Relaxed structures: Zr2Si

Films of Zr2Si with (101) faces were cut to different thicknesses. Each has the bulk's composition, and bare surfaces. The in-plane lattice was held at the bulk's, and all atoms relaxed.

The (101) surface of Zr2Si (I4/mcm), 4.1 Å film, relaxed in PBEsol (Quantum ESPRESSO):
6
Lattice="5.3282 -0.0001 0 -1.2978 5.1678 0 0 0 15.8112" pbc="T T F"
Zr 0.678 2.304 6.615
Si 3.333 1.578 6.866
Zr 3.428 4.326 7.428
Zr 0.74 4.89 8.383
Si 2.133 2.47 8.945
Zr 4.788 1.744 9.196

The (101) surface of Zr2Si (I4/mcm), 6.2 Å film, relaxed in PBEsol (Quantum ESPRESSO):
9
Lattice="5.3282 -0.0001 0 -1.2978 5.1678 0 0 0 17.8639" pbc="T T F"
Zr 0.7 2.302 6.638
Si 3.388 1.548 6.866
Zr 3.424 4.288 7.331
Zr 0.693 4.931 8.539
Si 2.084 2.53 8.932
Zr 4.752 1.766 9.325
Zr 3.462 4.258 10.533
Si 0.814 3.556 10.998
Zr 2.2 1.132 11.226

The (101) surface of Zr2Si (I4/mcm), 8.2 Å film, relaxed in PBEsol (Quantum ESPRESSO):
12
Lattice="5.3282 -0.0001 0 -1.2978 5.1678 0 0 0 19.9167" pbc="T T F"
Zr 0.715 2.326 6.634
Si 3.383 1.563 6.863
Zr 3.43 4.322 7.346
Zr 0.713 4.887 8.499
Si 2.118 2.502 8.94
Zr 4.796 1.765 9.299
Zr 3.402 4.308 10.618
Si 0.752 3.57 10.976
Zr 2.156 1.186 11.417
Zr 4.768 1.751 12.571
Si -0.513 4.509 13.054
Zr 2.155 3.747 13.282

The (101) surface of Zr2Si (I4/mcm), 10.3 Å film, relaxed in PBEsol (Quantum ESPRESSO):
15
Lattice="5.3282 -0.0001 0 -1.2978 5.1678 0 0 0 21.9694" pbc="T T F"
Zr 0.708 2.317 6.641
Si 3.374 1.543 6.869
Zr 3.434 4.298 7.334
Zr 0.709 4.881 8.519
Si 2.129 2.495 8.94
Zr 4.796 1.75 9.292
Zr 3.449 4.294 10.596
Si 0.792 3.55 10.985
Zr 2.165 1.14 11.373
Zr 4.697 1.827 12.677
Si -0.557 4.59 13.029
Zr 2.103 3.794 13.45
Zr 2.172 1.127 14.635
Si 4.843 0.397 15.1
Zr -0.383 3.168 15.329
